Crystal record: NbVB2 (Amm2)

This crystal was modelled from NbWB2 (Amm2) by replacing W by V.

r2SCAN: meta-GGA DFT (our DFT code), gave the structure
HSE06: hybrid DFT (our DFT code), relaxed for itself

Computing times, on virtual CPUs of a shared AMD EPYC server
Method | k-points | One run
r2SCAN (our DFT code) | 11×12×12 | 42 s on 1 CPU
r2SCAN+SOC (our DFT code) | 11×12×12 | 2.2 min on 1 CPU
HSE06 (our DFT code) | 9×10×10 | 55 s on 2 CPUs
RPA@r2SCAN (VASP) | n/a | not given
One run is the wall time to compute the 4-atom cell from scratch, at fixed geometry with those k-points, plus any analysis of its bands, orbitals and charges, which differs between methods. The RPA's time for a cell covers about twenty starts of its program, on the primitive cell and several k-meshes, which count as one run.

The plasma energy is the unscreened one, from the bands' slopes on the Fermi surface, which was sampled on a fine grid of its own, and not on the k-mesh. It is not the plasmon's energy, which is shifted by transitions between bands. Among metals that have been measured, Drude fits to optical data mostly come within 10% of such values for simple and noble metals. They are up to about 40% lower for transition metals and their compounds, and lower still for strongly correlated ones. The mean over directions is a root mean square. The resistivity is only the part that phonons cause in a perfect, ordered crystal, by the Boltzmann equation with harmonic phonons and no thermal expansion. In tests, half of 74 compounds measured 1.1 to 2 times r2SCAN's value, or 1.2 to 2.1 times PBEsol's, in part from their defects. A quarter measured more, carbides often several times as much, and a few about a third less than was computed. The mean over directions is the inverse of the mean conductivity, and is near a polycrystal's value. HSE06 tends to make a metal's bands too wide and its moments too large, so a GGA is often nearer to measurement.

The crystal is orthorhombic (Amm2). Its primitive cell in extended XYZ format, in Å:
4
Lattice="3.0667 0 0 0 1.5887 4.213 0 -1.5887 4.213" pbc="T T T"
B 0 0 2.447
B 1.533 0 3.432
Nb 0 0 0.028
V 1.533 0 5.995

At 0 K, r2SCAN finds no imaginary vibration in a supercell of 256 atoms. The RPA's numerical error is about 5 meV per atom in a crystal with a clear gap and 15 in one without, or at times three times that, so it doesn't resolve smaller differences. In RPA@r2SCAN (VASP), at the r2SCAN geometry, this crystal's formation energy from the elements is −0.797 eV/atom.

Formation energy (eV/atom): r2SCAN gives −0.834, HSE06 gives −0.915
Volume per atom (Å³): r2SCAN gives 10.26, HSE06 gives 10.11
Resistivity from phonons at 300 K (mean over directions), in μΩ cm: r2SCAN gives 12.2
Drude plasma energy (mean over directions), in eV: r2SCAN gives 4.17

It has no band gap in r2SCAN, and the states at the Fermi level are mainly V d and Nb d. It has none in HSE06 either.